Relaxed structures: NiFe

Films of NiFe were cut with (001), (110) or (101) faces. Each has the bulk's composition, and bare surfaces. Indices refer to the conventional cell of the ordered crystal (I41/amd). On the cubic axes of the simpler crystal in which Fe and Ni aren't told apart, (001) is of the type {100}, (110) is of the type {110} and (101) is of the type {210}. The in-plane lattice was held at the bulk's, and all atoms relaxed.

NiFe (I41/amd), spin-polarized, relaxed in r2SCAN:
{"group": "I4_1/amd", "origin": 2, "cell": {"a": 3.505, "c": 7.341}, "sites": [["Fe", "4b", 0, 0.25, 0.375], ["Ni", "4a", 0, 0.25, 0.875]]}

The (001) surface of NiFe (I41/amd), 12.4 Å film, spin-polarized, relaxed in r2SCAN:
14
Lattice="3.505 0 0 0 3.505 0 0 0 23.6119" pbc="T T F"
Fe 0 0 6.202
Ni 1.753 1.753 6.449
Fe 1.753 0 8.116
Ni 0 1.753 8.171
Ni 0 0 9.981
Fe 1.753 1.753 9.956
Ni 1.753 0 11.806
Fe 0 1.753 11.806
Ni 1.753 1.753 13.631
Fe 0 0 13.656
Ni 0 1.753 15.441
Fe 1.753 0 15.496
Ni 0 0 17.163
Fe 1.753 1.753 17.409

The (001) surface of NiFe (I41/amd), 12.4 Å film, spin-polarized, relaxed in PBEsol:
14
Lattice="3.4997 0 0 0 3.4997 0 0 0 23.6119" pbc="T T F"
Fe 0 0 6.472
Ni 1.75 1.75 6.58
Fe 1.75 0 8.226
Ni 0 1.75 8.273
Ni 0 0 10.032
Fe 1.75 1.75 10.029
Ni 1.75 0 11.806
Fe 0 1.75 11.806
Fe 0 0 13.583
Ni 1.75 1.75 13.579
Ni 0 1.75 15.339
Fe 1.75 0 15.386
Ni 0 0 17.032
Fe 1.75 1.75 17.14

The (110) surface of NiFe (I41/amd), 9.9 Å film, spin-polarized, relaxed in r2SCAN:
16
Lattice="4.4284 -0.0736 0 -1.5868 4.135 0 0 0 21.6622" pbc="T T F"
Fe 0 0 6.561
Ni 1.421 2.031 6.68
Ni 2.214 -0.037 7.675
Fe -0.793 2.068 7.705
Ni 0 0 8.964
Fe 1.421 2.031 9.006
Fe 2.214 -0.037 10.193
Ni -0.793 2.068 10.199
Fe 0 0 11.469
Ni 1.421 2.031 11.463
Ni 2.214 -0.037 12.698
Fe -0.793 2.068 12.657
Ni 0 0 13.987
Fe 1.421 2.031 13.957
Ni -0.793 2.068 14.982
Fe 2.214 -0.037 15.101

The (110) surface of NiFe (I41/amd), 9.9 Å film, spin-polarized, relaxed in PBEsol:
16
Lattice="4.3174 -0.0005 0 -1.4801 4.0557 0 0 0 21.6622" pbc="T T F"
Fe 0 0 6.577
Ni 1.419 2.028 6.646
Ni 2.159 0 7.711
Fe -0.74 2.028 7.704
Ni 0 0 8.982
Fe 1.419 2.028 8.99
Fe 2.159 0 10.209
Ni -0.74 2.028 10.209
Fe 0 0 11.454
Ni 1.419 2.028 11.453
Ni 2.159 0 12.68
Fe -0.74 2.028 12.672
Ni 0 0 13.952
Fe 1.419 2.028 13.958
Ni -0.74 2.028 15.017
Fe 2.159 0 15.085

The (101) surface of NiFe (I41/amd), 12.5 Å film, spin-polarized, relaxed in r2SCAN:
16
Lattice="4.4284 0.0466 0 -1.4208 3.2041 0 0 0 24.7642" pbc="T T F"
Ni 0.601 2.184 6.588
Fe 2.808 1.245 7.149
Fe 0.601 0.267 8.022
Ni 1.454 2.562 8.82
Ni 3.67 1.628 9.625
Fe 1.474 0.654 10.398
Fe 2.275 2.926 11.196
Ni 0.073 1.949 11.984
Ni 2.297 1.019 12.78
Fe 0.095 0.042 13.568
Fe 0.896 2.314 14.366
Ni 3.128 1.387 15.139
Ni 0.917 0.406 15.944
Fe 1.769 2.702 16.742
Fe -0.438 1.723 17.615
Ni 1.769 0.784 18.177

The (101) surface of NiFe (I41/amd), 12.5 Å film, spin-polarized, relaxed in PBEsol:
16
Lattice="4.3174 0.0003 0 -1.4186 3.1992 0 0 0 24.7642" pbc="T T F"
Ni 0.724 2.235 6.625
Fe 2.887 1.28 7.237
Fe 0.725 0.321 8.069
Ni 1.492 2.576 8.859
Ni -0.678 1.613 9.648
Fe 1.483 0.657 10.421
Fe 2.221 2.899 11.204
Ni 0.061 1.941 11.99
Ni 2.22 0.984 12.774
Fe 0.06 0.027 13.56
Fe 0.798 2.268 14.343
Ni 2.959 1.312 15.116
Ni 0.789 0.35 15.905
Fe 1.556 2.604 16.695
Fe -0.606 1.645 17.527
Ni 1.556 0.69 18.139
